Relaxed structures: SrAl2ZrO6

In SrAl2ZrO6, every Zr atom was replaced by Sn, Hf or Pb. Each began in the structure of SrAl2ZrO6, and the atoms and the lattice relaxed within its symmetry.

SrAl2PbO6 (P4/mmm), unstable to distortion according to a learned potential, relaxed in r2SCAN (VASP):
{"group": "P4/mmm", "cell": {"a": 3.788, "c": 7.479}, "sites": [["Al", "2g", 0, 0, 0.2507], ["O", "1a", 0, 0, 0], ["O", "1b", 0, 0, 0.5], ["O", "4i", 0, 0.5, 0.2601], ["Pb", "1d", 0.5, 0.5, 0.5], ["Sr", "1c", 0.5, 0.5, 0]]}
